Relaxed structures: Mn3CuAl4

In Mn3CuAl4, every Cu atom was replaced by Ni or Ag. Each began in the structure of Mn3CuAl4, and the atoms and the lattice relaxed within its symmetry.

Mn3AgAl4 (Pmmm), held on the lattice of Mn3CuAl4, spin-polarized, relaxed in PBEsol (VASP):
{"group": "Pmmm", "cell": {"a": 2.849, "b": 4.176, "c": 8.367}, "sites": [["Ag", "1c", 0, 0, 0.5], ["Al", "1f", 0.5, 0.5, 0], ["Al", "1h", 0.5, 0.5, 0.5], ["Al", "2s", 0.5, 0, 0.2326], ["Mn", "1a", 0, 0, 0], ["Mn", "2r", 0, 0.5, 0.2491]]}
